Relaxed structures: ZnTiIr2

Biaxial strain was applied to ZnTiIr2 in the (111) plane. Positive strain is tensile. The atoms and the rest of the lattice relaxed, so that the only stress is the imposed one.

ZnTiIr2 (Fm-3m), relaxed in PBE (our DFT code):
{"group": "Fm-3m", "cell": {"a": 6.127}, "sites": [["Ir", "8c", 0.25, 0.25, 0.25], ["Ti", "4a", 0, 0, 0], ["Zn", "4b", 0, 0, 0.5]]}

ZnTiIr2 (Fm-3m), -0.8% biaxial strain in the (111) plane, relaxed in PBE (our DFT code):
{"group": "R-3m", "cell": {"a": 4.298, "c": 10.672}, "sites": [["Ir", "6c", 0, 0, 0.2501], ["Ti", "3a", 0, 0, 0], ["Zn", "3b", 0, 0, 0.5]]}

ZnTiIr2 (Fm-3m), -1.6% biaxial strain in the (111) plane, relaxed in PBE (our DFT code):
{"group": "R-3m", "cell": {"a": 4.263, "c": 10.737}, "sites": [["Ir", "6c", 0, 0, 0.2501], ["Ti", "3a", 0, 0, 0], ["Zn", "3b", 0, 0, 0.5]]}

ZnTiIr2 (Fm-3m), -2.4% biaxial strain in the (111) plane, relaxed in PBE (our DFT code):
{"group": "R-3m", "cell": {"a": 4.228, "c": 10.809}, "sites": [["Ir", "6c", 0, 0, 0.2502], ["Ti", "3a", 0, 0, 0], ["Zn", "3b", 0, 0, 0.5]]}

ZnTiIr2 (Fm-3m), -2.4% biaxial strain in the (111) plane, relaxed in LDA (VASP):
{"group": "R-3m", "cell": {"a": 4.156, "c": 10.634}, "sites": [["Ir", "6c", 0, 0, 0.2502], ["Ti", "3a", 0, 0, 0], ["Zn", "3b", 0, 0, 0.5]]}

ZnTiIr2 (Fm-3m), -2.4% biaxial strain in the (111) plane, relaxed in r2SCAN (our DFT code):
{"group": "R-3m", "cell": {"a": 4.197, "c": 10.725}, "sites": [["Ir", "6c", 0, 0, 0.2502], ["Ti", "3a", 0, 0, 0], ["Zn", "3b", 0, 0, 0.5]]}

ZnTiIr2 (Fm-3m), -2.4% biaxial strain in the (111) plane, other dimensions held, relaxed in PBE (our DFT code):
{"group": "R-3m", "cell": {"a": 4.228, "c": 10.612}, "sites": [["Ir", "6c", 0, 0, 0.2501], ["Ti", "3a", 0, 0, 0], ["Zn", "3b", 0, 0, 0.5]]}
